Relaxed structures: Na2S2O7

One point defect at a time was put into Na2S2O7: O vacancy (site 2 of 7); O vacancy (site 7 of 7). The perfect cell has 44 atoms. Its lattice was held, and the atoms relaxed.

Na2S2O7 (P-1), relaxed in HSE06:
{"group": "P-1", "cell": {"a": 6.809, "b": 6.928, "c": 6.958, "alpha": 82.64, "beta": 63.75, "gamma": 82.9}, "sites": [["Na", "2i", 0.1142, 0.1688, 0.2554], ["Na", "2i", 0.284, 0.3479, 0.66], ["O", "2i", 0.0838, 0.8313, 0.349], ["O", "2i", 0.1093, 0.5174, 0.2265], ["O", "2i", 0.2046, 0.7471, 0.7974], ["O", "2i", 0.267, 0.0501, 0.8953], ["O", "2i", 0.3705, 0.5871, 0.354], ["O", "2i", 0.4046, 0.7376, 0.0197], ["O", "2i", 0.4255, 0.148, 0.346], ["S", "2i", 0.2272, 0.6626, 0.2552], ["S", "2i", 0.3545, 0.8578, 0.8242]]}

Na2S2O7 (P-1), relaxed in PBEsol:
{"group": "P-1", "cell": {"a": 6.79, "b": 6.877, "c": 6.927, "alpha": 83.28, "beta": 63.27, "gamma": 83.34}, "sites": [["Na", "2i", 0.1177, 0.1669, 0.2543], ["Na", "2i", 0.2765, 0.355, 0.6688], ["O", "2i", 0.0828, 0.8313, 0.3509], ["O", "2i", 0.1116, 0.5127, 0.2218], ["O", "2i", 0.2044, 0.7395, 0.7953], ["O", "2i", 0.2629, 0.0514, 0.894], ["O", "2i", 0.3745, 0.5848, 0.353], ["O", "2i", 0.4132, 0.7381, 0.0145], ["O", "2i", 0.4211, 0.1461, 0.3569], ["S", "2i", 0.2302, 0.6608, 0.2535], ["S", "2i", 0.3556, 0.8571, 0.8185]]}

Na2S2O7 (P-1), relaxed in r2SCAN:
{"group": "P-1", "cell": {"a": 6.75, "b": 6.822, "c": 6.866, "alpha": 83.51, "beta": 62.91, "gamma": 83.67}, "sites": [["Na", "2i", 0.1186, 0.1656, 0.2549], ["Na", "2i", 0.2711, 0.3613, 0.6748], ["O", "2i", 0.0848, 0.8292, 0.3501], ["O", "2i", 0.1158, 0.5102, 0.2181], ["O", "2i", 0.2057, 0.74, 0.7918], ["O", "2i", 0.2645, 0.0524, 0.8919], ["O", "2i", 0.3779, 0.5844, 0.3493], ["O", "2i", 0.4161, 0.7389, 0.0095], ["O", "2i", 0.4183, 0.1438, 0.364], ["S", "2i", 0.2337, 0.6596, 0.2504], ["S", "2i", 0.358, 0.8585, 0.8136]]}

Na2S2O7 (P-1), relaxed in r2SCAN+D3(BJ):
{"group": "P-1", "cell": {"a": 6.701, "b": 6.757, "c": 6.792, "alpha": 83.92, "beta": 62.74, "gamma": 83.95}, "sites": [["Na", "2i", 0.119, 0.1639, 0.2553], ["Na", "2i", 0.267, 0.3666, 0.6814], ["O", "2i", 0.0832, 0.8273, 0.3505], ["O", "2i", 0.1194, 0.5074, 0.2096], ["O", "2i", 0.2077, 0.7395, 0.7871], ["O", "2i", 0.2641, 0.0554, 0.89], ["O", "2i", 0.3795, 0.582, 0.3472], ["O", "2i", 0.414, 0.1403, 0.371], ["O", "2i", 0.4197, 0.7415, 0.0058], ["S", "2i", 0.2355, 0.6582, 0.247], ["S", "2i", 0.3604, 0.8608, 0.8088]]}

A neutral O vacancy (site 2 of 7) in Na2S2O7 (P-1), 44-atom cell, relaxed in HSE06:
43
Lattice="-3.7207 0.4196 6.2331 6.0169 -6.8172 -0.08 7.5996 6.9472 0.047" pbc="T T T"
O 2.637 -1.826 0.126
O 9.495 -1.426 0.107
O 12.213 -0.199 0.592
O 5.164 -0.147 0.638
S 11.926 1.139 1.048
S 4.952 1.213 1.074
O 5.491 -4.988 1.206
O 6.151 1.975 1.277
O 8.725 3.614 1.408
S 8.843 -2.257 1.504
S 2.086 -2.279 1.574
Na 1.637 1.108 1.628
Na 8.44 1.224 1.597
O 8.023 -1.196 2.131
O 10.933 1.211 2.09
O 3.953 1.347 2.106
Na 6.46 4.68 2.123
O 3.317 -2.688 2.2
Na 5.561 -1.863 2.248
O 1.476 -1.109 2.174
O 4.103 4.386 2.28
O 5.827 -3.583 3.899
Na 3.497 -4.277 3.971
O 5.775 -0.443 4.049
O 1.438 1.439 4.026
O 8.462 1.49 4.008
O 6.707 3.171 4
O -0.98 -0.796 4.085
Na 4.335 2.878 4.184
Na 8.168 -0.788 4.593
S 0.992 2.688 4.598
S 7.917 2.69 4.61
Na 1.444 -0.847 4.666
O 1.337 -3.251 4.762
O 2.069 3.637 4.761
O 3.718 -1.28 5.049
O 4.466 5.477 5.048
S -1.939 -0.687 5.152
S 4.867 -0.412 5.18
O -2.157 0.671 5.601
O 4.527 0.942 5.582
O 7.364 2.27 6.063
O 0.425 2.362 6.07

A neutral O vacancy (site 2 of 7) in Na2S2O7 (P-1), 44-atom cell, relaxed in PBEsol:
43
Lattice="-3.6871 0.4033 6.1666 6.029 -6.7987 -0.0226 7.5506 6.8712 0.0451" pbc="T T T"
O 2.67 -1.814 0.113
O 9.53 -1.478 0.095
O 5.169 -0.19 0.654
O 12.22 -0.231 0.658
S 11.904 1.113 1.123
S 4.949 1.176 1.115
O 5.513 -4.897 1.253
O 6.155 1.958 1.302
O 8.685 3.514 1.38
S 8.864 -2.331 1.535
S 2.097 -2.288 1.566
Na 1.638 1.094 1.609
Na 8.444 1.141 1.609
Na 6.471 4.591 2.074
O 3.339 -2.696 2.201
Na 5.591 -1.962 2.178
O 8.016 -1.264 2.151
O 1.463 -1.117 2.175
O 10.913 1.171 2.187
O 3.946 1.3 2.165
O 4.127 4.319 2.258
O 5.839 -3.581 3.916
Na 3.517 -4.187 4.046
O -0.965 -0.783 3.987
O 5.751 -0.498 3.955
O 1.451 1.398 3.984
O 8.428 1.415 3.996
O 6.659 3.122 3.985
Na 4.318 2.816 4.191
Na 1.455 -0.86 4.635
Na 8.124 -0.829 4.62
S 7.88 2.63 4.599
S 0.997 2.657 4.567
O 2.09 3.608 4.747
O 1.363 -3.228 4.754
O 3.728 -1.412 5.031
O 4.425 5.388 4.993
S -1.924 -0.68 5.074
S 4.868 -0.5 5.124
O -2.146 0.687 5.54
O 4.492 0.855 5.545
O 0.405 2.323 6.047
O 7.313 2.212 6.069

A neutral O vacancy (site 2 of 7) in Na2S2O7 (P-1), 44-atom cell, relaxed in r2SCAN:
43
Lattice="-3.65 0.4034 6.0827 6.0133 -6.7656 0.0023 7.4862 6.7978 0.0562" pbc="T T T"
O 2.66 -1.804 0.078
O 9.473 -1.519 0.085
O 12.15 -0.261 0.702
O 5.145 -0.223 0.673
S 4.931 1.129 1.15
S 11.832 1.07 1.175
O 5.498 -4.866 1.285
O 6.131 1.906 1.326
O 8.632 3.457 1.358
S 8.826 -2.358 1.532
S 2.106 -2.278 1.527
Na 1.648 1.102 1.59
Na 8.412 1.101 1.614
Na 6.438 4.489 2.022
Na 5.599 -2.036 2.12
O 8.001 -1.285 2.146
O 1.48 -1.113 2.138
O 3.341 -2.689 2.154
O 10.853 1.121 2.237
O 3.942 1.245 2.2
O 4.103 4.248 2.21
O 5.819 -3.568 3.929
O -0.951 -0.761 3.884
O 5.722 -0.526 3.879
O 1.448 1.398 3.946
Na 3.504 -4.106 4.05
O 8.37 1.392 3.978
O 6.599 3.077 3.978
Na 4.278 2.805 4.182
S 0.989 2.639 4.543
Na 1.446 -0.849 4.569
Na 8.078 -0.841 4.588
S 7.818 2.594 4.583
O 1.352 -3.188 4.725
O 2.071 3.59 4.73
O 4.389 5.349 4.91
O 3.712 -1.435 4.952
S -1.896 -0.658 4.971
S 4.849 -0.531 5.042
O -2.106 0.698 5.448
O 4.478 0.813 5.476
O 7.271 2.167 6.048
O 0.417 2.283 6.014

A neutral O vacancy (site 2 of 7) in Na2S2O7 (P-1), 44-atom cell, relaxed in r2SCAN+D3(BJ):
43
Lattice="-3.62 0.3911 6.0068 5.9871 -6.7207 0.0271 7.4146 6.7181 0.0413" pbc="T T T"
O 2.654 -1.773 0.055
O 9.42 -1.538 0.08
O 5.12 -0.272 0.68
O 12.078 -0.285 0.714
S 11.744 1.039 1.193
S 4.901 1.072 1.173
O 5.472 -4.803 1.311
O 6.098 1.853 1.342
O 8.552 3.39 1.287
S 8.771 -2.392 1.508
S 2.094 -2.266 1.491
Na 8.362 1.048 1.596
Na 1.643 1.103 1.565
Na 6.384 4.4 1.948
Na 5.583 -2.117 2.049
O 3.323 -2.684 2.122
O 7.944 -1.327 2.129
O 1.461 -1.11 2.108
O 3.915 1.178 2.225
O 4.07 4.159 2.164
O 10.769 1.078 2.257
O -0.932 -0.733 3.792
O 5.688 -0.566 3.798
O 5.79 -3.551 3.926
O 1.463 1.388 3.899
O 8.301 1.359 3.927
O 6.528 3.042 3.936
Na 3.486 -4.029 4.056
Na 4.23 2.776 4.164
Na 8.019 -0.854 4.536
Na 1.438 -0.844 4.505
S 0.984 2.611 4.516
S 7.744 2.554 4.538
O 1.347 -3.15 4.708
O 2.054 3.566 4.737
O 4.338 5.292 4.805
O 3.687 -1.483 4.885
S -1.877 -0.635 4.878
S 4.818 -0.57 4.962
O -2.089 0.717 5.363
O 4.439 0.769 5.397
O 7.199 2.112 5.997
O 0.404 2.218 5.971

A neutral O vacancy (site 7 of 7) in Na2S2O7 (P-1), 44-atom cell, relaxed in HSE06:
43
Lattice="-3.7207 0.4196 6.2331 6.0169 -6.8172 -0.08 7.5996 6.9472 0.047" pbc="T T T"
O 2.624 -1.76 0.069
O 9.422 -1.718 0.069
O 12.058 -0.2 0.608
O 5.369 -0.29 0.717
S 11.837 1.154 1.06
O 5.427 -5.007 1.171
S 5.127 1.07 1.208
O 6.336 1.887 1.208
O 7.834 -3.156 1.282
O 8.659 3.8 1.417
S 2.1 -2.156 1.545
S 8.875 -2.181 1.515
Na 1.612 1.325 1.572
Na 8.541 1.312 1.628
O 3.312 -2.662 2.131
Na 5.675 -2.233 2.064
O 1.609 -0.937 2.148
O 10.878 1.267 2.129
Na 6.391 4.576 2.067
O 8.372 -0.989 2.163
O 4.054 4.09 2.188
O 5.815 -3.683 3.892
O -1.009 -0.726 4.029
O 5.8 -0.611 4.038
O 1.616 1.526 4
O 8.357 1.537 4.03
O 6.58 3.195 4.033
Na 3.496 -4.129 4.052
Na 8.163 -0.753 4.594
Na 1.388 -0.741 4.646
S 7.808 2.733 4.632
Na 4.228 3.083 4.559
S 0.988 2.668 4.66
O 1.212 -3.192 4.769
O 3.651 -1.296 4.93
O 1.969 3.726 4.875
O 4.457 5.491 4.983
S -1.969 -0.635 5.098
S 4.848 -0.526 5.117
O -2.242 0.706 5.551
O 4.643 0.817 5.606
O 0.448 2.199 6.036
O 7.266 2.308 6.091

A neutral O vacancy (site 7 of 7) in Na2S2O7 (P-1), 44-atom cell, relaxed in PBEsol:
43
Lattice="-3.6871 0.4033 6.1666 6.029 -6.7987 -0.0226 7.5506 6.8712 0.0451" pbc="T T T"
O 9.451 -1.753 0.078
O 2.656 -1.747 0.058
O 12.063 -0.242 0.667
O 5.41 -0.355 0.753
S 11.823 1.121 1.128
O 5.46 -4.926 1.198
O 6.361 1.863 1.228
O 7.823 -3.194 1.295
S 5.159 1.009 1.268
O 8.614 3.702 1.391
S 2.11 -2.166 1.542
S 8.886 -2.223 1.541
Na 1.633 1.294 1.553
Na 8.57 1.261 1.628
Na 5.679 -2.345 2.02
Na 6.377 4.496 2.027
O 3.332 -2.677 2.136
O 8.39 -1.016 2.198
O 1.599 -0.944 2.159
O 10.876 1.223 2.227
O 4.057 4.005 2.158
O 5.819 -3.7 3.908
O -0.991 -0.716 3.935
O 5.796 -0.658 3.957
O 1.651 1.499 3.967
O 8.332 1.473 4.016
O 6.522 3.137 4.017
Na 3.501 -4.044 4.136
Na 4.182 2.998 4.548
Na 8.142 -0.793 4.605
Na 1.383 -0.746 4.625
S 0.981 2.63 4.646
S 7.766 2.678 4.618
O 1.224 -3.155 4.762
O 3.654 -1.403 4.897
O 1.958 3.703 4.9
O 4.419 5.396 4.922
S -1.954 -0.632 5.02
S 4.847 -0.592 5.059
O -2.239 0.715 5.491
O 4.613 0.758 5.557
O 0.412 2.121 6.006
O 7.214 2.245 6.097

A neutral O vacancy (site 7 of 7) in Na2S2O7 (P-1), 44-atom cell, relaxed in r2SCAN:
43
Lattice="-3.65 0.4034 6.0827 6.0133 -6.7656 0.0023 7.4862 6.7978 0.0562" pbc="T T T"
O 2.648 -1.735 0.039
O 9.4 -1.757 0.081
O 11.991 -0.285 0.705
O 5.383 -0.391 0.766
O 5.457 -4.914 1.222
S 11.758 1.068 1.173
O 7.793 -3.198 1.287
S 5.13 0.951 1.309
O 6.314 1.811 1.268
O 8.562 3.638 1.372
S 2.117 -2.163 1.513
S 8.847 -2.231 1.536
Na 1.658 1.275 1.528
Na 8.536 1.233 1.623
Na 5.658 -2.399 1.986
Na 6.335 4.406 1.981
O 3.331 -2.677 2.101
O 1.611 -0.951 2.136
O 4.026 3.964 2.125
O 8.353 -1.034 2.192
O 10.824 1.169 2.271
O -0.967 -0.697 3.845
O 5.801 -3.69 3.912
O 5.778 -0.666 3.888
O 1.653 1.5 3.938
O 8.285 1.45 3.992
O 6.473 3.092 4.006
Na 3.485 -3.99 4.136
Na 4.139 2.956 4.495
Na 8.11 -0.807 4.571
Na 1.381 -0.745 4.568
S 0.969 2.609 4.624
S 7.713 2.64 4.599
O 1.224 -3.119 4.734
O 3.65 -1.412 4.825
O 4.39 5.342 4.839
S -1.925 -0.617 4.923
O 1.932 3.682 4.894
S 4.835 -0.603 4.984
O -2.21 0.718 5.403
O 4.597 0.737 5.481
O 0.405 2.082 5.967
O 7.182 2.196 6.071

A neutral O vacancy (site 7 of 7) in Na2S2O7 (P-1), 44-atom cell, relaxed in r2SCAN+D3(BJ):
43
Lattice="-3.62 0.3911 6.0068 5.9871 -6.7207 0.0271 7.4146 6.7181 0.0413" pbc="T T T"
O 2.644 -1.715 0.025
O 9.345 -1.737 0.07
O 11.911 -0.342 0.72
O 5.346 -0.437 0.77
O 7.731 -3.207 1.221
S 11.672 1.005 1.197
O 5.439 -4.894 1.261
S 5.074 0.892 1.332
O 6.249 1.763 1.309
O 8.478 3.566 1.309
S 2.106 -2.162 1.486
S 8.778 -2.244 1.506
Na 1.671 1.248 1.506
Na 8.472 1.196 1.603
Na 5.619 -2.441 1.94
Na 6.27 4.296 1.903
O 3.312 -2.691 2.075
O 1.602 -0.958 2.122
O 3.974 3.895 2.075
O 8.273 -1.062 2.177
O 10.736 1.099 2.293
O -0.935 -0.675 3.764
O 5.753 -0.655 3.807
O 5.784 -3.659 3.904
O 8.241 1.419 3.946
O 1.675 1.502 3.892
O 6.421 3.051 3.971
Na 3.469 -3.942 4.143
Na 4.098 2.908 4.435
Na 8.061 -0.821 4.524
Na 1.374 -0.74 4.514
S 0.969 2.584 4.597
S 7.657 2.595 4.566
O 1.232 -3.084 4.741
O 3.63 -1.422 4.736
O 4.35 5.271 4.728
S -1.899 -0.605 4.835
S 4.806 -0.604 4.899
O 1.92 3.653 4.917
O -2.194 0.722 5.326
O 4.551 0.731 5.399
O 0.388 2.012 5.914
O 7.119 2.121 6.024
